Relaxed structures: Fe2Ni

In Fe2Ni, every Fe atom was replaced by Mn, Co or Ru. Each began in the structure of Fe2Ni, and the atoms and the lattice relaxed within its symmetry.

Fe2Ni (Cmme), spin-polarized, relaxed in optB86b-vdW (VASP):
{"group": "Cmme", "cell": {"a": 2.878, "b": 3.91, "c": 11.761}, "sites": [["Fe", "4g", 0, 0.25, 0.2531], ["Fe", "4g", 0, 0.25, 0.9155], ["Ni", "4g", 0, 0.25, 0.5826]]}

Fe2Ni (Cmme), spin-polarized, relaxed in r2SCAN (VASP):
{"group": "Cmme", "cell": {"a": 3.008, "b": 3.886, "c": 11.649}, "sites": [["Fe", "4g", 0, 0.25, 0.2574], ["Fe", "4g", 0, 0.25, 0.9139], ["Ni", "4g", 0, 0.25, 0.5798]]}

Fe2Ni (Cmme), spin-polarized, relaxed in LDA (SIESTA):
{"group": "Cmme", "cell": {"a": 2.846, "b": 3.828, "c": 11.479}, "sites": [["Fe", "4g", 0, 0.25, 0.2529], ["Fe", "4g", 0, 0.25, 0.9157], ["Ni", "4g", 0, 0.25, 0.5827]]}

Mn2Ni (P4/nmm), spin-polarized, relaxed in optB86b-vdW (VASP):
{"group": "P4/nmm", "origin": 2, "cell": {"a": 2.45, "c": 10.553}, "sites": [["Mn", "2c", 0.25, 0.25, 0.08], ["Mn", "2c", 0.25, 0.25, 0.7515], ["Ni", "2c", 0.25, 0.25, 0.4139]]}

Mn2Ni (P4/nmm), spin-polarized, relaxed in LDA (SIESTA) (doubtful):
{"group": "P4/nmm", "origin": 2, "cell": {"a": 2.411, "c": 10.37}, "sites": [["Mn", "2c", 0.25, 0.25, 0.0817], ["Mn", "2c", 0.25, 0.25, 0.7508], ["Ni", "2c", 0.25, 0.25, 0.4143]]}

Co2Ni (P4/nmm), spin-polarized, relaxed in optB86b-vdW (VASP):
{"group": "P4/nmm", "origin": 2, "cell": {"a": 2.464, "c": 10.454}, "sites": [["Co", "2c", 0.25, 0.25, 0.0831], ["Co", "2c", 0.25, 0.25, 0.7512], ["Ni", "2c", 0.25, 0.25, 0.4151]]}

Co2Ni (P4/nmm), spin-polarized, relaxed in LDA (SIESTA):
{"group": "P4/nmm", "origin": 2, "cell": {"a": 2.418, "c": 10.278}, "sites": [["Co", "2c", 0.25, 0.25, 0.0835], ["Co", "2c", 0.25, 0.25, 0.7506], ["Ni", "2c", 0.25, 0.25, 0.4155]]}

Ru2Ni (P4/nmm), relaxed in optB86b-vdW (VASP):
{"group": "P4/nmm", "origin": 2, "cell": {"a": 2.648, "c": 10.845}, "sites": [["Ni", "2c", 0.25, 0.25, 0.4248], ["Ru", "2c", 0.25, 0.25, 0.0905], ["Ru", "2c", 0.25, 0.25, 0.7374]]}

Ru2Ni (P4/nmm), relaxed in LDA (SIESTA):
{"group": "P4/nmm", "origin": 2, "cell": {"a": 2.619, "c": 10.691}, "sites": [["Ni", "2c", 0.25, 0.25, 0.4258], ["Ru", "2c", 0.25, 0.25, 0.0908], ["Ru", "2c", 0.25, 0.25, 0.7356]]}

Ru2Ni (Cmme), held on the lattice of Fe2Ni, relaxed in PBEsol (Quantum ESPRESSO):
{"group": "Cmme", "cell": {"a": 2.86, "b": 3.887, "c": 11.698}, "sites": [["Ni", "4g", 0, 0.25, 0.5729], ["Ru", "4g", 0, 0.25, 0.2662], ["Ru", "4g", 0, 0.25, 0.9112]]}

Ru2Ni (Cmme), held on the lattice of Fe2Ni, relaxed in optB86b-vdW (VASP):
{"group": "Cmme", "cell": {"a": 2.877, "b": 3.911, "c": 11.762}, "sites": [["Ni", "4g", 0, 0.25, 0.5727], ["Ru", "4g", 0, 0.25, 0.2664], ["Ru", "4g", 0, 0.25, 0.9112]]}

Ru2Ni (Cmme), held on the lattice of Fe2Ni, relaxed in LDA (SIESTA):
{"group": "Cmme", "cell": {"a": 2.845, "b": 3.828, "c": 11.479}, "sites": [["Ni", "4g", 0, 0.25, 0.5721], ["Ru", "4g", 0, 0.25, 0.2676], ["Ru", "4g", 0, 0.25, 0.9107]]}
